Relaxed structures: Cs2AgScCl6

Biaxial strain was applied to Cs2AgScCl6 in the (001) plane. Positive strain is tensile. Indices refer to the conventional cell of the ordered crystal (P4/mmm). The atoms and the rest of the lattice relaxed, so that the only stress is the imposed one.

Cs2AgScCl6 (P4/mmm), +0.75% biaxial strain in the (001) plane, relaxed in PBEsol (ABINIT) (doubtful):
{"group": "P4/mmm", "cell": {"a": 5.14, "c": 10.844}, "sites": [["Ag", "1d", 0.5, 0.5, 0.5], ["Cl", "2e", 0, 0.5, 0.5], ["Cl", "2f", 0, 0.5, 0], ["Cl", "2h", 0.5, 0.5, 0.2211], ["Cs", "2g", 0, 0, 0.2854], ["Sc", "1c", 0.5, 0.5, 0]]}

Cs2AgScCl6 (P4/mmm), +1.5% biaxial strain in the (001) plane, relaxed in PBEsol (ABINIT):
{"group": "P4/mmm", "cell": {"a": 5.178, "c": 10.779}, "sites": [["Ag", "1d", 0.5, 0.5, 0.5], ["Cl", "2e", 0, 0.5, 0.5], ["Cl", "2f", 0, 0.5, 0], ["Cl", "2h", 0.5, 0.5, 0.2217], ["Cs", "2g", 0, 0, 0.2856], ["Sc", "1c", 0.5, 0.5, 0]]}
